Rh8PdPt (P4/m)

This crystal was derived from Ir4Pt (I4/m) by replacing 50% of the Pt by Pd in an ordered pattern, then replacing Ir by Rh.

Structure relaxed by r2SCAN in our DFT code. Relaxed separately: the hybrid HSE06 (our DFT code), PBEsol (our DFT code) and the machine-learned potential MACE-MPA-0.

Computing times, on virtual CPUs of a shared AMD EPYC server
Method | k-points | One run
r2SCAN (our DFT code) | 8×5×5 | 63 s on 1 CPU
PBEsol (our DFT code) | 8×5×5 | 44 s on 1 CPU
MS-PBEl (VASP) | 8×5×5 | not given
r2SCAN+SOC (our DFT code) | 8×5×5 | 93 s on 2 CPUs
HSE06 (our DFT code) | 8×5×5 | 68 s on 6 CPUs
MACE-MPA-0 | n/a | under 1 s on 1 CPU
One run is the wall time to compute the 10-atom cell from scratch, at fixed geometry with those k-points, plus any analysis of its bands, orbitals and charges, which differs between methods.

HSE06 tends to make a metal's bands too wide and its moments too large, so a GGA is often nearer to measurement. The density of states is a broadened average over interpolated bands, and can be 20% or more from the value at the Fermi level itself.

data_Rh8PdPt
_symmetry_space_group_name_H-M 'P4/m'
_symmetry_Int_Tables_number 83
_cell_length_a 6.044
_cell_length_b 6.044
_cell_length_c 3.829
_cell_angle_alpha 90
_cell_angle_beta 90
_cell_angle_gamma 90
loop_
_atom_site_label
_atom_site_fract_x
_atom_site_fract_y
_atom_site_fract_z
Rh1 0.403 0.1974 0
Rh2 0.0996 0.3025 0.5
Pd1 0 0 0
Pt1 0.5 0.5 0.5

Property | Method and value
Formation energy (eV/atom) | r2SCAN gives 0.022, HSE06 gives 0.029, PBEsol gives 0.021, MACE-MPA-0 gives 0.021
Volume per atom (Å³) | r2SCAN gives 13.99, HSE06 gives 13.79, PBEsol gives 13.75, MACE-MPA-0 gives 14.38
Bulk modulus (GPa) | PBEsol gives 285, MACE-MPA-0 gives 261
Density of states at E_F (states/eV per atom) | r2SCAN gives 1.46, HSE06 gives 1.00, PBEsol gives 1.48
Shear modulus (GPa) | PBEsol gives 152, MACE-MPA-0 gives 125
Debye temperature from elasticity (K) | PBEsol gives 463, MACE-MPA-0 gives 423
Highest phonon at Γ (cm⁻¹) | r2SCAN gives 231, HSE06 gives 239, PBEsol gives 238, MACE-MPA-0 gives 199

It has no band gap in r2SCAN, and the states at the Fermi level are mainly Rh d. It has none in HSE06 either.

At 0 K, r2SCAN finds no imaginary vibration at the zone centre. In r2SCAN it is unstable against its elements.